Computed properties of Bi4As2O3 (P-3m1)

Bi4As2O3 was derived from Bi4As2S3 (P-3m1) by replacing S by O.

Our DFT code relaxed the cell in r2SCAN+D3(BJ), with our DFT code's soft PAW datasets, plane waves to 500 eV, Gaussian smearing of 0.02 eV. A copy was also relaxed with the hybrid HSE06+D3 (VASP), rVV10 (our DFT code) and the machine-learned potential SevenNet-l3i5+D3(BJ).

Computing times, on virtual CPUs of a shared Intel Xeon server
Method | k-points | One run
r2SCAN+D3(BJ) (our DFT code) | 7×7×2 | 57 s on 1 CPU
r2SCAN+D3(BJ) (GPAW) | 7×7×2 | not given
rVV10 (our DFT code) | 7×7×2 | 30 s on 1 CPU
mTASK (VASP) | 7×7×2 | not given
HSE06+D3 (VASP) | 4×4×1 | not given
HISS (our DFT code) | 4×4×1 | 75 s on 1 CPU
SevenNet-l3i5+D3(BJ) | n/a | under 1 s on 1 CPU
One run is the wall time to compute the 9-atom cell from scratch, at fixed geometry with those k-points, plus any analysis of its bands, orbitals and charges, which differs between methods. Semilocal runs correct the energies, forces and stresses of HSE06+D3 (VASP) for a coarse k-mesh, and a single run's time leaves them out.

A machine-learned potential finds that this structure, once disturbed, distorts and gains at least 119 meV per atom. Spin-orbit coupling is left out of the properties listed below, though the crystal holds Bi. HSE06+D3 (VASP): In tests on layered crystals, this functional mostly had a layer's own lattice within 1%, but put the layers 2 to 3% too far apart. The HSE06+D3 k-mesh is coarse, which can put its gap about 0.05 eV off.

data_Bi4As2O3
_symmetry_space_group_name_H-M 'P-3m1'
_symmetry_Int_Tables_number 164
_cell_length_a 3.859
_cell_length_b 3.859
_cell_length_c 14.203
_cell_angle_alpha 90
_cell_angle_beta 90
_cell_angle_gamma 120
loop_
_atom_site_label
_atom_site_fract_x
_atom_site_fract_y
_atom_site_fract_z
O1 0 0 0
O2 0.3333 0.6667 0.4159
As1 0.6667 0.3333 0.2216
Bi1 0 0 0.3687
Bi2 0.3333 0.6667 0.102

Bi has 3 As at 2.80 to 3.05 and 3 O at 2.33 to 2.66 Å.

At 0 K, rVV10 finds it unstable, with imaginary vibration at the zone centre (down to 107i cm⁻¹).

Property | r2SCAN+D3(BJ) | HSE06+D3 | rVV10 | SevenNet-l3i5+D3(BJ)
Band gap (eV) | 0.12 | 0.31 | 0.00 | n/a
Formation energy (eV/atom) | −0.463 | n/a | −0.517 | −0.531
Volume per atom (Å³) | 20.35 | 20.61 | 21.57 | 20.27
Bulk modulus (GPa) | n/a | n/a | n/a | 79
Highest TO phonon at Γ (cm⁻¹) | n/a | n/a | 275 | 334